Monoclinic K2Ti3VO9 from first principles

The starting structure is that of K2Ti4O9 (C2/m), with the Ti on one of its sites replaced by V.

Method
VASP relaxed the atoms and the lattice in PBE+U, with PBE PAW potentials (O, K_sv, Ti_pv, V_pv), a 520 eV cutoff, Gaussian smearing of 0.05 eV, U = 3.25 eV on V d and 6×6×2 k-points along the computed cell's own vectors. r2SCAN was run once at that geometry, with no U, from the same starting spins. The spins are collinear and spin–orbit coupling is left out, so no moment has an orbital part. An atom's moment is the part within a sphere round it, so the atoms' moments needn't add up to the cell's. In a test, such moments on V to Ni lay typically 0.2 to 0.4 μB from measured ordered moments. In a test, a search of spin orders like the one below ended with antiparallel spins for three in four known antiferromagnets, and with parallel ones for seven in eight ferromagnets.

Computing times, on virtual CPUs of a shared server
Method | k-points | Work | Runs | Total CPU time
PBE+U (VASP) | 6×6×2 | 1 cell of 30 atoms, relaxed | 4 | 5 h
r2SCAN (VASP) | 6×6×2 | 1 cell of 30 atoms, fixed geometry | 1 | 3.2 h
A total includes any relaxation, mostly from another method's geometry, and further runs for band edges, spin states, other properties or references, whose cells and meshes can differ.

The PBE+U formation energy is against the pure elements, each relaxed by the same method but with no U on V. It includes the fitted corrections of Wang et al. (2021) that the Materials Project uses: −0.687 eV for each O and −1.700 eV for each V. In a test on known compounds, such values lay typically 0.05 eV per atom from measured enthalpies, and over 0.18 in one case of ten. It doesn't show whether the crystal is stable against other compounds.

Structure
The crystal is monoclinic (C2/m). Its 30-atom cell in fractional coordinates:
a, b, c = 3.831, 9.504, 12.122 Å; α, β, γ = 106.87°, 90°, 101.63°
O 0.7683 0.5365 0.7023
O 0.2317 0.4635 0.2977
O 0.3086 0.6173 0.8607
O 0.6914 0.3827 0.1393
O 0.3498 0.6995 0.646
O 0.6502 0.3005 0.354
O 0.7323 0.4645 0.9194
O 0.2677 0.5355 0.0806
O 0.9147 0.8293 0.8231
O 0.0853 0.1707 0.1769
O 0.9657 0.9314 0.623
O 0.0343 0.0686 0.377
O 0.123 0.2459 0.9569
O 0.877 0.7541 0.0431
O 0.162 0.324 0.7406
O 0.838 0.676 0.2594
O 0.1833 0.3666 0.5275
O 0.8167 0.6334 0.4725
K 0.5841 0.1681 0.5863
K 0.4159 0.8319 0.4137
K 0.5209 0.0417 0.8375
K 0.4791 0.9583 0.1625
Ti 0.2466 0.4931 0.6703
Ti 0.7534 0.5069 0.3297
Ti 0.8757 0.7514 0.6361
Ti 0.1243 0.2486 0.3639
Ti 0.2029 0.4059 0.8967
Ti 0.7971 0.5941 0.1033
V 0.8369 0.6739 0.8746
V 0.1631 0.3261 0.1254

Spin moments in μB, in the same order of atoms:
PBE+U: 0.00 0.00 0.00 0.00 0.00 0.00 −0.01 −0.01 −0.07 −0.07 0.00 0.00 0.00 0.00 0.00 0.00 0.00 0.00 0.00 0.00 0.00 0.00 0.01 0.01 0.00 0.00 0.02 0.02 1.03 1.03
r2SCAN: 0.00 0.00 0.00 0.00 0.00 0.00 −0.01 −0.01 −0.08 −0.08 0.00 0.00 0.00 0.00 0.00 0.00 0.00 0.00 0.00 0.00 0.00 0.00 0.01 0.01 0.00 0.00 0.03 0.03 1.00 1.00

Results
Property | Method and value
Net spin moment of the 30-atom cell | PBE+U gives 2.00 μB, r2SCAN gives 2.01 μB
Formation energy | PBE+U gives −3.061 eV/atom
Volume | PBE+U gives 13.76 Å³ per atom

In PBE+U the state given has parallel spins, and a gap at the computed k-points. Its spins started with sizes of 0.6 μB on Ti and 3 μB on V. The crystal was first relaxed from a start with parallel spins, and one other pattern of signs was then tried at that geometry. The first state is the one given. The other had antiparallel spins that cancel, and lay within 1 meV per atom of V of it, above or below. So small a difference leaves the true order open. The relaxation kept the symmetry of the atoms and their starting spins. Any distortions of under 0.02 Å were then averaged out.